Relaxed structures: Ga4PAs3

One point defect at a time was put into Ga4PAs3: P vacancy; Ga-on-As antisite (site 1 of 2); As vacancy (site 2 of 2). The perfect cell has 32 atoms. Its lattice was held, and the atoms relaxed.

Ga4PAs3 (I-42m), relaxed in PBE (VASP):
{"group": "I-42m", "cell": {"a": 5.686, "c": 11.369}, "sites": [["As", "2a", 0, 0, 0], ["As", "4d", 0, 0.5, 0.25], ["Ga", "8i", 0.2433, 0.2433, 0.6227], ["P", "2b", 0, 0, 0.5]]}

A neutral P vacancy in Ga4PAs3 (I-42m), 32-atom cell, spin-polarized, relaxed in PBE (VASP):
{"group": "C2", "cell": {"a": 11.371, "b": 11.371, "c": 12.711, "beta": 116.57}, "sites": [["As", "4c", 0.1176, 0.7435, 0.2601], ["As", "4c", 0.1235, 0.2464, 0.2481], ["As", "4c", 0.1238, 0.5009, 0.7458], ["As", "4c", 0.1241, 0.9999, 0.7504], ["As", "4c", 0.2459, 0.5024, 0.5022], ["As", "4c", 0.2492, 0.749, 0.0035], ["Ga", "4c", 0.0459, 0.6382, 0.4038], ["Ga", "4c", 0.0586, 0.8747, 0.8762], ["Ga", "4c", 0.0604, 0.1278, 0.3795], ["Ga", "4c", 0.061, 0.3801, 0.8758], ["Ga", "4c", 0.1789, 0.6221, 0.1278], ["Ga", "4c", 0.1848, 0.1187, 0.1202], ["Ga", "4c", 0.1887, 0.3677, 0.6267], ["Ga", "4c", 0.1983, 0.8813, 0.6298], ["P", "2a", 0, 0.4991, 0], ["P", "2a", 0, 0.9975, 0], ["P", "2b", 0, 0.2513, 0.5]]}

A neutral Ga-on-As antisite (site 1 of 2) in Ga4PAs3 (I-42m), 32-atom cell, relaxed in PBE (VASP):
{"group": "I-4", "cell": {"a": 8.041, "c": 22.738}, "sites": [["As", "2a", 0, 0, 0], ["As", "2c", 0, 0.5, 0.25], ["As", "2d", 0, 0.5, 0.75], ["As", "4e", 0, 0, 0.2524], ["As", "4f", 0, 0.5, 0.0002], ["As", "8g", 0.2481, 0.2488, 0.8747], ["Ga", "2b", 0, 0, 0.5], ["Ga", "8g", 0.0061, 0.7529, 0.8121], ["Ga", "8g", 0.0067, 0.249, 0.0637], ["Ga", "8g", 0.007, 0.748, 0.3145], ["Ga", "8g", 0.0077, 0.2502, 0.5651], ["P", "8g", 0.247, 0.7518, 0.8744]]}

A neutral As vacancy (site 2 of 2) in Ga4PAs3 (I-42m), 32-atom cell, relaxed in PBE (VASP):
{"group": "C2", "cell": {"a": 11.371, "b": 11.371, "c": 12.711, "beta": 116.57}, "sites": [["As", "2a", 0, 0.2513, 0], ["As", "2a", 0, 0.7519, 0], ["As", "2b", 0, 0.4968, 0.5], ["As", "4c", 0.116, 0.0078, 0.2615], ["As", "4c", 0.1233, 0.2489, 0.7453], ["As", "4c", 0.124, 0.5034, 0.2486], ["As", "4c", 0.1242, 0.7504, 0.7492], ["Ga", "4c", 0.0507, 0.1175, 0.4091], ["Ga", "4c", 0.0654, 0.8822, 0.8759], ["Ga", "4c", 0.0667, 0.6279, 0.3805], ["Ga", "4c", 0.0683, 0.3766, 0.8759], ["Ga", "4c", 0.1848, 0.1208, 0.1284], ["Ga", "4c", 0.1924, 0.6244, 0.1205], ["Ga", "4c", 0.1974, 0.3759, 0.6287], ["Ga", "4c", 0.2135, 0.856, 0.633], ["P", "4c", 0.2458, 0.2468, 0.504], ["P", "4c", 0.2488, 0.0011, 0.0035]]}
